Computed properties of RuNi3Ge4 (Pm)

The starting structure is that of NiGe (Pnma), with 1/4 of the Ni replaced by Ru in one ordered arrangement.

Structure relaxed by PBEsol in the program VASP. Relaxed separately: the machine-learned potential SevenNet-0.

Computing times, on virtual CPUs of a shared server
Method | k-points | One run
PBEsol (VASP) | 6×11×6 | 3 min on 2 CPUs
r2SCAN (VASP) | 6×11×6 | 3.4 min on 4 CPUs
SevenNet-0 | n/a | under 1 s on 1 CPU
One run is the wall time to compute the 8-atom cell from scratch, at fixed geometry with those k-points, plus any analysis of its bands, orbitals and charges, which differs between methods.

The density of states is a broadened average over interpolated bands, and can be 20% or more from the value at the Fermi level itself. The properties listed below are for a state with no moment on Ni. The k-mesh alone can make changes of about 3% in the density of states, so its trend here is hardly resolved.

Property | Method and value
Formation energy (eV/atom) | PBEsol gives −0.353, SevenNet-0 gives −0.320
Volume per atom (Å³) | PBEsol gives 13.50, SevenNet-0 gives 14.07
Bulk modulus (GPa) | SevenNet-0 gives 134
Density of states at E_F (states/eV per atom) | PBEsol gives 0.29

It has no band gap in PBEsol, and the states at the Fermi level are mainly Ni d and Ru d.

At 0 K, SevenNet-0 finds a vibration that is very soft or unstable.

The crystal is monoclinic (Pm). Its primitive cell in fractional coordinates:
a, b, c = 5.565, 3.181, 6.103 Å; α, β, γ = 90°, 90.2°, 90°
Ni 0.4989 0 0.6961
Ni 0.0084 0 0.8054
Ni 0.9965 0.5 0.1875
Ge 0.6977 0 0.0592
Ge 0.3103 0.5 0.928
Ge 0.183 0 0.432
Ge 0.8078 0.5 0.5814
Ru 0.4975 0.5 0.3104